Relaxed structures: Ba2SiO4

In Ba2SiO4, one Si atom in 4 was replaced by Ge, In or Bi. All runs used one cell of 28 atoms, in which the atoms and the lattice relaxed.

Ba2SiO4 (Pnma), relaxed in HSE06:
{"group": "Pnma", "cell": {"a": 7.496, "b": 5.811, "c": 10.292}, "sites": [["Ba", "4c", 0.0064, 0.25, 0.1949], ["Ba", "4c", 0.1617, 0.75, 0.4188], ["O", "4c", 0.0096, 0.75, 0.0814], ["O", "4c", 0.1935, 0.25, 0.4301], ["O", "8d", 0.1953, 0.0192, 0.6498], ["Si", "4c", 0.2265, 0.75, 0.0793]]}

Ba2SiO4 (Pnma), relaxed in r2SCAN+rVV10:
{"group": "Pnma", "cell": {"a": 7.498, "b": 5.767, "c": 10.186}, "sites": [["Ba", "4c", 0.0102, 0.25, 0.1936], ["Ba", "4c", 0.16, 0.75, 0.4138], ["O", "4c", 0.0118, 0.75, 0.0857], ["O", "4c", 0.1941, 0.25, 0.428], ["O", "8d", 0.1909, 0.0179, 0.6499], ["Si", "4c", 0.2289, 0.75, 0.0794]]}

Ge substituting for Si in Ba2SiO4 (Pnma), 1 in 4, relaxed in HSE06:
28
Lattice="0 -5.8444 0 -7.5165 0 0.0017 0.0023 0 -10.367" pbc="T T T"
O -5.212 -1.461 -9.664
Ba -4.936 -4.383 -9.567
O -7.445 -4.383 -9.542
Ge -1.666 -4.383 -9.55
O -2.304 -5.818 -8.786
O -2.304 -2.949 -8.786
Ba -0.017 -1.461 -8.322
Ba -3.812 -1.461 -7.183
O -6.051 -5.73 -6.71
O -6.051 -3.037 -6.71
Si -5.464 -4.383 -5.995
O -3.836 -4.383 -6.006
Ba -1.216 -4.383 -5.966
O -1.46 -1.461 -5.897
O -6.068 -4.383 -4.455
Si -2.054 -1.461 -4.36
Ba -6.289 -1.461 -4.339
O -3.681 -1.461 -4.33
O -1.467 -2.807 -3.639
O -1.467 -0.115 -3.639
Ba -3.724 -4.383 -3.169
Ba -7.462 -4.383 -2.051
O -5.258 -2.8 -1.567
O -5.258 -0.122 -1.567
Ba -2.561 -1.461 -0.852
O -2.35 -4.383 -0.818
O -7.466 -1.461 -0.819
Si -5.838 -1.461 -0.824

Ge substituting for Si in Ba2SiO4 (Pnma), 1 in 4, relaxed in PBEsol:
28
Lattice="0 -5.7826 0 -7.4781 0 0.0006 0.0008 0 -10.2648" pbc="T T T"
Ba -4.888 -4.337 -9.459
Ge -1.66 -4.337 -9.46
O -5.185 -1.446 -9.535
O -7.388 -4.337 -9.418
O -2.322 -5.778 -8.706
O -2.322 -2.896 -8.706
Ba -0.036 -1.446 -8.247
Ba -3.816 -1.446 -7.105
O -6.05 -5.69 -6.638
O -6.05 -2.984 -6.638
O -3.807 -4.337 -5.975
Si -5.445 -4.337 -5.932
Ba -1.198 -4.337 -5.928
O -1.456 -1.446 -5.873
O -6.038 -4.337 -4.38
Ba -6.276 -1.446 -4.279
O -3.677 -1.446 -4.264
Si -2.04 -1.446 -4.323
O -1.435 -2.797 -3.607
O -1.435 -0.095 -3.607
Ba -3.689 -4.337 -3.148
Ba -7.407 -4.337 -2.022
O -5.201 -2.791 -1.547
O -5.201 -0.101 -1.547
Ba -2.561 -1.446 -0.863
O -2.338 -4.337 -0.844
O -7.438 -1.446 -0.836
Si -5.799 -1.446 -0.811

Ge substituting for Si in Ba2SiO4 (Pnma), 1 in 4, relaxed in r2SCAN:
28
Lattice="0 -5.8338 0 -7.5416 0 0.0002 0.0003 0 -10.3232" pbc="T T T"
O -5.234 -1.458 -9.611
O -7.481 -4.375 -9.472
Ba -4.945 -4.375 -9.488
Ge -1.682 -4.375 -9.509
O -2.333 -5.809 -8.747
O -2.333 -2.941 -8.747
Ba -0.037 -1.458 -8.294
Ba -3.847 -1.458 -7.146
O -6.093 -5.721 -6.684
O -6.093 -3.03 -6.684
Si -5.496 -4.375 -5.973
O -3.866 -4.375 -6.012
Ba -1.218 -4.375 -5.982
O -1.471 -1.458 -5.884
O -6.085 -4.375 -4.428
Ba -6.32 -1.458 -4.287
O -3.681 -1.458 -4.286
Si -2.052 -1.458 -4.342
O -1.456 -2.803 -3.622
O -1.456 -0.114 -3.622
Ba -3.721 -4.375 -3.165
Ba -7.47 -4.375 -2.034
O -5.253 -2.797 -1.56
O -5.253 -0.12 -1.56
Ba -2.573 -1.458 -0.887
O -2.353 -4.375 -0.827
O -7.474 -1.458 -0.846
Si -5.842 -1.458 -0.821

Ge substituting for Si in Ba2SiO4 (Pnma), 1 in 4, relaxed in r2SCAN+rVV10:
28
Lattice="0 -5.7969 0 -7.5189 0 -0.0008 -0.0011 0 -10.248" pbc="T T T"
O -5.219 -1.449 -9.528
O -7.46 -4.348 -9.384
Ba -4.921 -4.348 -9.397
Ge -1.683 -4.348 -9.44
O -2.341 -5.778 -8.682
O -2.341 -2.918 -8.682
Ba -0.05 -1.449 -8.241
Ba -3.85 -1.449 -7.088
O -6.092 -5.691 -6.638
O -6.092 -3.004 -6.638
O -3.859 -4.348 -5.99
Ba -1.209 -4.348 -5.961
Si -5.489 -4.348 -5.931
O -1.469 -1.449 -5.855
O -6.067 -4.348 -4.385
Si -2.04 -1.449 -4.311
Ba -6.311 -1.449 -4.238
O -3.669 -1.449 -4.238
O -1.438 -2.791 -3.596
O -1.438 -0.107 -3.596
Ba -3.699 -4.348 -3.151
Ba -7.437 -4.348 -2.012
O -5.221 -2.785 -1.549
O -5.221 -0.113 -1.549
O -7.448 -1.449 -0.857
Ba -2.573 -1.449 -0.9
O -2.345 -4.348 -0.833
Si -5.817 -1.449 -0.815

In substituting for Si in Ba2SiO4 (Pnma), 1 in 4, spin-polarized, relaxed in HSE06:
28
Lattice="0 -5.7098 0 -7.5907 0 -0.1307 -0.1816 0 -10.826" pbc="T T T"
O -5.618 -1.427 -10.278
Ba -5.185 -4.282 -10.247
In -1.704 -4.282 -10.115
O -7.538 -4.282 -9.367
O -2.709 -2.611 -9.366
O -2.709 -0.244 -9.366
Ba -7.703 -1.427 -8.702
Ba -4.007 -1.427 -7.449
O -6.203 -5.637 -6.893
O -6.203 -2.928 -6.893
O -3.924 -4.282 -6.369
Si -5.549 -4.282 -6.257
Ba -1.19 -4.282 -6.276
O -1.655 -1.427 -6.257
O -6.044 -4.282 -4.674
Si -2.085 -1.427 -4.665
Ba -6.36 -1.427 -4.597
O -3.7 -1.427 -4.452
O -1.417 -2.765 -4.004
O -1.417 -0.09 -4.004
Ba -3.748 -4.282 -3.414
Ba -7.587 -4.282 -2.481
O -5.453 -2.762 -1.731
O -5.453 -0.093 -1.731
O -2.381 -4.282 -1.113
Si -6.043 -1.427 -0.983
Ba -2.726 -1.427 -0.987
O -0.088 -1.427 -0.85

In substituting for Si in Ba2SiO4 (Pnma), 1 in 4, spin-polarized, relaxed in PBEsol:
28
Lattice="0 -5.6891 0 -7.5349 0 -0.0904 -0.1264 0 -10.6392" pbc="T T T"
Ba -5.007 -4.267 -10.004
O -5.469 -1.422 -10.012
In -1.612 -4.267 -9.928
O -7.359 -4.267 -9.188
O -2.641 -2.641 -9.188
O -2.641 -0.204 -9.188
Ba -0.101 -1.422 -8.452
Ba -3.976 -1.422 -7.341
O -6.173 -5.633 -6.764
O -6.173 -2.901 -6.764
O -3.88 -4.267 -6.256
Ba -1.19 -4.267 -6.191
O -1.623 -1.422 -6.174
Si -5.516 -4.267 -6.135
Si -2.064 -1.422 -4.577
O -6.015 -4.267 -4.544
Ba -6.322 -1.422 -4.477
O -3.69 -1.422 -4.368
O -1.392 -2.768 -3.914
O -1.392 -0.077 -3.914
Ba -3.705 -4.267 -3.343
Ba -7.5 -4.267 -2.369
O -5.365 -2.762 -1.666
O -5.365 -0.083 -1.666
O -2.364 -4.267 -1.118
Si -5.958 -1.422 -0.909
Ba -2.694 -1.422 -0.945
O -0.07 -1.422 -0.817

In substituting for Si in Ba2SiO4 (Pnma), 1 in 4, spin-polarized, relaxed in r2SCAN:
28
Lattice="0 -5.729 0 -7.6082 0 -0.1048 -0.147 0 -10.7108" pbc="T T T"
Ba -5.107 -4.297 -10.062
O -5.555 -1.432 -10.118
In -1.66 -4.297 -10.005
O -7.494 -4.297 -9.257
O -2.671 -2.65 -9.25
O -2.671 -0.214 -9.25
Ba -7.717 -1.432 -8.607
Ba -4.023 -1.432 -7.376
O -6.226 -5.655 -6.825
O -6.226 -2.939 -6.825
O -3.946 -4.297 -6.308
Si -5.576 -4.297 -6.192
Ba -1.203 -4.297 -6.242
O -1.646 -1.432 -6.19
O -6.073 -4.297 -4.608
Si -2.083 -1.432 -4.6
Ba -6.38 -1.432 -4.504
O -3.702 -1.432 -4.392
O -1.417 -2.771 -3.933
O -1.417 -0.094 -3.933
Ba -3.75 -4.297 -3.377
Ba -7.579 -4.297 -2.402
O -5.434 -2.766 -1.693
O -5.434 -0.098 -1.693
O -2.395 -4.297 -1.111
Ba -2.721 -1.432 -1
Si -6.021 -1.432 -0.937
O -0.053 -1.432 -0.831

In substituting for Si in Ba2SiO4 (Pnma), 1 in 4, spin-polarized, relaxed in r2SCAN+rVV10:
28
Lattice="0 -5.7006 0 -7.5876 0 -0.0983 -0.1391 0 -10.6041" pbc="T T T"
O -5.514 -1.425 -9.991
Ba -5.058 -4.275 -9.93
In -1.642 -4.275 -9.907
O -7.452 -4.275 -9.17
O -2.655 -2.635 -9.153
O -2.655 -0.215 -9.153
Ba -0.115 -1.425 -8.423
Ba -4.025 -1.425 -7.303
O -6.228 -5.632 -6.76
O -6.228 -2.919 -6.76
O -3.946 -4.275 -6.265
Ba -1.206 -4.275 -6.198
Si -5.575 -4.275 -6.132
O -1.641 -1.425 -6.137
O -6.066 -4.275 -4.549
Si -2.076 -1.425 -4.55
Ba -6.373 -1.425 -4.432
O -3.695 -1.425 -4.338
O -1.41 -2.76 -3.881
O -1.41 -0.09 -3.881
Ba -3.736 -4.275 -3.347
Ba -7.544 -4.275 -2.352
O -5.395 -2.755 -1.673
O -5.395 -0.095 -1.673
O -2.397 -4.275 -1.107
Ba -2.711 -1.425 -1.021
Si -5.985 -1.425 -0.916
O -0.039 -1.425 -0.829

Bi substituting for Si in Ba2SiO4 (Pnma), 1 in 4, spin-polarized, relaxed in HSE06:
28
Lattice="0.1609 -6.052 -0.037 -7.5073 0.2059 0.0739 0.1007 -0.0671 -10.452" pbc="T T T"
O -6.951 -5.241 -10.067
O -4.989 -1.226 -9.813
Ba -4.552 -4.52 -9.649
Bi -1.094 -4.332 -9.539
O -2.323 -2.669 -9.072
Ba -7.356 -1.154 -8.25
O -1.875 -5.667 -8.21
Ba -3.687 -1.454 -7.222
O -6.019 -3.103 -6.937
O -5.702 -5.771 -6.683
Si -5.34 -4.302 -6.05
Ba -1.173 -4.459 -5.891
O -3.734 -4.092 -5.932
O -1.316 -1.634 -5.801
O -6.023 -4.241 -4.536
O -3.643 -1.193 -4.467
Ba -6.216 -1.262 -4.361
Si -2.042 -1.451 -4.338
O -1.411 -0.115 -3.614
O -1.678 -2.784 -3.451
Ba -3.676 -4.542 -3.146
Ba -7.308 -4.317 -2.131
O -5.585 -0.285 -1.868
O -4.997 -2.847 -1.423
Ba -2.447 -1.461 -1.008
Si -5.795 -1.522 -0.802
O -2.325 -4.784 -0.729
O -7.365 -1.968 -0.602

Bi substituting for Si in Ba2SiO4 (Pnma), 1 in 4, spin-polarized, relaxed in PBEsol:
28
Lattice="0.1665 -6.0091 -0.0499 -7.4331 0.2136 0.0763 0.1033 -0.0894 -10.3629" pbc="T T T"
O -6.834 -5.263 -10.013
O -4.91 -1.247 -9.693
Ba -4.468 -4.494 -9.544
Bi -1.037 -4.303 -9.483
O -2.294 -2.641 -8.997
Ba -7.312 -1.151 -8.163
O -1.872 -5.641 -8.149
Ba -3.667 -1.463 -7.171
O -5.996 -3.109 -6.928
O -5.639 -5.774 -6.614
Si -5.285 -4.282 -6.011
Ba -1.142 -4.429 -5.865
O -3.673 -4.039 -5.91
O -1.297 -1.627 -5.788
O -5.964 -4.195 -4.489
O -3.631 -1.191 -4.416
Si -2.018 -1.446 -4.312
Ba -6.173 -1.265 -4.301
O -1.381 -0.101 -3.591
O -1.625 -2.78 -3.424
Ba -3.623 -4.512 -3.127
Ba -7.222 -4.279 -2.126
O -5.527 -0.269 -1.848
O -4.934 -2.835 -1.414
Ba -2.44 -1.44 -1.002
O -2.301 -4.728 -0.774
Si -5.737 -1.509 -0.773
O -7.316 -1.972 -0.562

Bi substituting for Si in Ba2SiO4 (Pnma), 1 in 4, spin-polarized, relaxed in r2SCAN:
28
Lattice="0.1597 -6.0467 -0.0472 -7.5035 0.2045 0.0802 0.109 -0.0844 -10.4445" pbc="T T T"
O -6.93 -5.28 -10.068
O -4.978 -1.28 -9.772
Ba -4.525 -4.526 -9.616
Bi -1.069 -4.329 -9.547
O -2.318 -2.67 -9.059
O -1.92 -5.678 -8.254
Ba -7.377 -1.172 -8.224
Ba -3.711 -1.464 -7.218
O -6.041 -3.127 -6.929
O -5.717 -5.792 -6.671
Si -5.342 -4.322 -6.048
O -3.731 -4.113 -5.961
Ba -1.159 -4.473 -5.913
O -1.326 -1.602 -5.824
O -6.008 -4.256 -4.527
O -3.642 -1.244 -4.426
Si -2.029 -1.46 -4.344
Ba -6.221 -1.286 -4.315
O -1.408 -0.123 -3.611
O -1.612 -2.799 -3.488
Ba -3.656 -4.528 -3.148
Ba -7.292 -4.316 -2.133
O -5.54 -0.264 -1.823
O -4.991 -2.837 -1.43
Ba -2.457 -1.443 -1.015
O -2.313 -4.732 -0.768
Si -5.784 -1.519 -0.782
O -7.363 -1.955 -0.611

Bi substituting for Si in Ba2SiO4 (Pnma), 1 in 4, spin-polarized, relaxed in r2SCAN+rVV10:
28
Lattice="0.1574 -6.0087 -0.0518 -7.4635 0.2015 0.0807 0.1094 -0.0923 -10.3855" pbc="T T T"
O -6.884 -5.265 -10.015
O -4.95 -1.297 -9.695
Ba -4.489 -4.497 -9.541
Bi -1.052 -4.297 -9.5
O -2.31 -2.654 -9.005
Ba 0.107 -1.376 -8.255
O -1.937 -5.65 -8.237
Ba -3.709 -1.458 -7.175
O -6.021 -3.126 -6.91
O -5.705 -5.781 -6.624
Si -5.317 -4.31 -6.02
O -3.706 -4.108 -5.951
Ba -1.141 -4.46 -5.897
O -1.324 -1.577 -5.811
O -5.974 -4.227 -4.499
O -3.63 -1.272 -4.377
Si -2.014 -1.459 -4.324
Ba -6.2 -1.296 -4.265
O -1.4 -0.122 -3.589
O -1.563 -2.797 -3.487
Ba -3.628 -4.492 -3.135
Ba -7.246 -4.291 -2.123
O -5.485 -0.247 -1.797
O -4.963 -2.82 -1.428
Ba -2.46 -1.421 -1.013
O -2.294 -4.676 -0.782
Si -5.753 -1.507 -0.77
O -7.335 -1.936 -0.616
